Relaxed structures: Zr3TiTe8

In Zr3TiTe8, every Te atom was replaced by S or Se. Each began in the structure of Zr3TiTe8, and the atoms and the lattice relaxed within its symmetry.

Zr3TiS8 (R-3m), relaxed in r2SCAN+D3(BJ):
{"group": "R-3m", "cell": {"a": 7.226, "c": 17.836}, "sites": [["S", "6c", 0, 0, 0.2485], ["S", "18h", 0.0132, 0.5066, 0.2462], ["Ti", "3b", 0, 0, 0.5], ["Zr", "9d", 0, 0.5, 0.5]]}
